Crystal record: CdSiSb2 (P4/mmm)

This crystal was derived from ZnSiBi2 (P4/mmm; itself made from TlBi by substitution) by replacing Bi by Sb, then replacing Zn by Cd.

How was it computed?
PBEsol: plane-wave DFT (VASP), gave the structure
SevenNet-0: machine-learned potential, relaxed for itself

Computing times, on virtual CPUs of a shared server
Method | k-points | One run
PBEsol (VASP) | 10×10×6 | 1.7 min on 1 CPU
r2SCAN (VASP) | 10×10×6 | 12 min on 1 CPU
SevenNet-0 | n/a | under 1 s on 1 CPU
One run is the wall time to compute the 4-atom cell from scratch, at fixed geometry with those k-points, plus any analysis of its bands, orbitals and charges, which differs between methods.

A machine-learned potential finds that this structure, once disturbed, distorts and gains at least 149 meV per atom. The density of states is a broadened average over interpolated bands, and can be 20% or more from the value at the Fermi level itself. The Fermi velocity is from interpolated bands, which at times puts it 10 to 20% too low.

Where are the atoms?
The crystal is tetragonal (P4/mmm). Its primitive cell in fractional coordinates:
a, b, c = 3.457, 3.457, 7.596 Å; α, β, γ = 90°, 90°, 90°
Si 0 0 0
Cd 0 0 0.5
Sb 0.5 0.5 0.2169
Sb 0.5 0.5 0.7831

What does the calculation predict?
Property | Method and value
Formation energy (eV/atom) | PBEsol gives 0.287, SevenNet-0 gives 0.275
Volume per atom (Å³) | PBEsol gives 22.69, SevenNet-0 gives 24.25
Density of states at E_F (states/eV per atom) | PBEsol gives 0.47
Highest phonon at Γ (cm⁻¹) | PBEsol gives 138, SevenNet-0 gives 158
Mean Fermi velocity (10⁵ m/s) | PBEsol gives 9.3

It has no band gap in PBEsol. With 14×14×7 k-points in place of 10×10×6, PBEsol gives a mean Fermi velocity of 10.4 × 10⁵ m/s.

What is known of its stability?
At 0 K, PBEsol finds no imaginary vibration at the zone centre, though SevenNet-0 finds it unstable against strain. In PBEsol it is unstable against its elements.